Relaxed structures: USiS

Biaxial strain was applied to USiS in the (001) plane. Positive strain is tensile. The atoms and the rest of the lattice relaxed, so that the only stress is the imposed one.

USiS (P4/nmm), spin-polarized, relaxed in LDA (our DFT code):
{"group": "P4/nmm", "origin": 2, "cell": {"a": 3.692, "c": 7.765}, "sites": [["S", "2c", 0.25, 0.25, 0.3482], ["Si", "2a", 0.25, 0.75, 0], ["U", "2c", 0.25, 0.25, 0.7004]]}

USiS (P4/nmm), spin-polarized, relaxed in r2SCAN (VASP) (doubtful):
{"group": "P4/nmm", "origin": 2, "cell": {"a": 3.777, "c": 8.487}, "sites": [["S", "2c", 0.25, 0.25, 0.3693], ["Si", "2a", 0.25, 0.75, 0], ["U", "2c", 0.25, 0.25, 0.7196]]}

USiS (P4/nmm), spin-polarized, relaxed in TM (VASP):
{"group": "P4/nmm", "origin": 2, "cell": {"a": 3.725, "c": 7.87}, "sites": [["S", "2c", 0.25, 0.25, 0.3512], ["Si", "2a", 0.25, 0.75, 0], ["U", "2c", 0.25, 0.25, 0.7038]]}

USiS (P4/nmm), +0.8% biaxial strain in the (001) plane, spin-polarized, relaxed in PBEsol (our DFT code):
{"group": "P4/nmm", "origin": 2, "cell": {"a": 3.741, "c": 7.806}, "sites": [["S", "2c", 0.25, 0.25, 0.3496], ["Si", "2a", 0.25, 0.75, 0], ["U", "2c", 0.25, 0.25, 0.7013]]}

USiS (P4/nmm), +0.8% biaxial strain in the (001) plane, spin-polarized, relaxed in LDA (our DFT code):
{"group": "P4/nmm", "origin": 2, "cell": {"a": 3.721, "c": 7.741}, "sites": [["S", "2c", 0.25, 0.25, 0.3482], ["Si", "2a", 0.25, 0.75, 0], ["U", "2c", 0.25, 0.25, 0.7006]]}

USiS (P4/nmm), +0.8% biaxial strain in the (001) plane, spin-polarized, relaxed in r2SCAN (VASP) (doubtful):
{"group": "P4/nmm", "origin": 2, "cell": {"a": 3.81, "c": 8.439}, "sites": [["S", "2c", 0.25, 0.25, 0.3685], ["Si", "2a", 0.25, 0.75, 0], ["U", "2c", 0.25, 0.25, 0.7181]]}

USiS (P4/nmm), +0.8% biaxial strain in the (001) plane, spin-polarized, relaxed in TM (VASP):
{"group": "P4/nmm", "origin": 2, "cell": {"a": 3.755, "c": 7.847}, "sites": [["S", "2c", 0.25, 0.25, 0.3506], ["Si", "2a", 0.25, 0.75, 0], ["U", "2c", 0.25, 0.25, 0.7037]]}

USiS (P4/nmm), +1.6% biaxial strain in the (001) plane, spin-polarized, relaxed in PBEsol (our DFT code):
{"group": "P4/nmm", "origin": 2, "cell": {"a": 3.771, "c": 7.778}, "sites": [["S", "2c", 0.25, 0.25, 0.3493], ["Si", "2a", 0.25, 0.75, 0], ["U", "2c", 0.25, 0.25, 0.7014]]}

USiS (P4/nmm), +1.6% biaxial strain in the (001) plane, spin-polarized, relaxed in LDA (our DFT code):
{"group": "P4/nmm", "origin": 2, "cell": {"a": 3.751, "c": 7.714}, "sites": [["S", "2c", 0.25, 0.25, 0.3482], ["Si", "2a", 0.25, 0.75, 0], ["U", "2c", 0.25, 0.25, 0.7008]]}

USiS (P4/nmm), +1.6% biaxial strain in the (001) plane, spin-polarized, relaxed in r2SCAN (VASP) (doubtful):
{"group": "P4/nmm", "origin": 2, "cell": {"a": 3.84, "c": 8.396}, "sites": [["S", "2c", 0.25, 0.25, 0.3677], ["Si", "2a", 0.25, 0.75, 0], ["U", "2c", 0.25, 0.25, 0.7173]]}

USiS (P4/nmm), +1.6% biaxial strain in the (001) plane, spin-polarized, relaxed in TM (VASP):
{"group": "P4/nmm", "origin": 2, "cell": {"a": 3.785, "c": 7.824}, "sites": [["S", "2c", 0.25, 0.25, 0.3501], ["Si", "2a", 0.25, 0.75, 0], ["U", "2c", 0.25, 0.25, 0.7038]]}

USiS (P4/nmm), +2.4% biaxial strain in the (001) plane, spin-polarized, relaxed in PBEsol (our DFT code):
{"group": "P4/nmm", "origin": 2, "cell": {"a": 3.8, "c": 7.753}, "sites": [["S", "2c", 0.25, 0.25, 0.3491], ["Si", "2a", 0.25, 0.75, 0], ["U", "2c", 0.25, 0.25, 0.7015]]}

USiS (P4/nmm), +2.4% biaxial strain in the (001) plane, spin-polarized, relaxed in LDA (our DFT code):
{"group": "P4/nmm", "origin": 2, "cell": {"a": 3.78, "c": 7.688}, "sites": [["S", "2c", 0.25, 0.25, 0.3482], ["Si", "2a", 0.25, 0.75, 0], ["U", "2c", 0.25, 0.25, 0.701]]}

USiS (P4/nmm), +2.4% biaxial strain in the (001) plane, spin-polarized, relaxed in r2SCAN (VASP) (doubtful):
{"group": "P4/nmm", "origin": 2, "cell": {"a": 3.87, "c": 8.353}, "sites": [["S", "2c", 0.25, 0.25, 0.3671], ["Si", "2a", 0.25, 0.75, 0], ["U", "2c", 0.25, 0.25, 0.7167]]}

USiS (P4/nmm), +2.4% biaxial strain in the (001) plane, spin-polarized, relaxed in TM (VASP):
{"group": "P4/nmm", "origin": 2, "cell": {"a": 3.815, "c": 7.803}, "sites": [["S", "2c", 0.25, 0.25, 0.3498], ["Si", "2a", 0.25, 0.75, 0], ["U", "2c", 0.25, 0.25, 0.704]]}

USiS (P4/nmm), +2.4% biaxial strain in the (001) plane, other dimensions held, spin-polarized, relaxed in PBEsol (our DFT code):
{"group": "P4/nmm", "origin": 2, "cell": {"a": 3.8, "c": 7.831}, "sites": [["S", "2c", 0.25, 0.25, 0.3506], ["Si", "2a", 0.25, 0.75, 0], ["U", "2c", 0.25, 0.25, 0.7021]]}

USiS (P4/nmm), +2.4% biaxial strain in the (001) plane, other dimensions held, spin-polarized, relaxed in LDA (our DFT code):
{"group": "P4/nmm", "origin": 2, "cell": {"a": 3.78, "c": 7.764}, "sites": [["S", "2c", 0.25, 0.25, 0.3497], ["Si", "2a", 0.25, 0.75, 0], ["U", "2c", 0.25, 0.25, 0.7015]]}

USiS (P4/nmm), +2.4% biaxial strain in the (001) plane, other dimensions held, spin-polarized, relaxed in r2SCAN (VASP) (doubtful):
{"group": "P4/nmm", "origin": 2, "cell": {"a": 3.87, "c": 8.486}, "sites": [["S", "2c", 0.25, 0.25, 0.3684], ["Si", "2a", 0.25, 0.75, 0], ["U", "2c", 0.25, 0.25, 0.7174]]}

USiS (P4/nmm), +2.4% biaxial strain in the (001) plane, other dimensions held, spin-polarized, relaxed in TM (VASP):
{"group": "P4/nmm", "origin": 2, "cell": {"a": 3.815, "c": 7.87}, "sites": [["S", "2c", 0.25, 0.25, 0.3513], ["Si", "2a", 0.25, 0.75, 0], ["U", "2c", 0.25, 0.25, 0.7048]]}
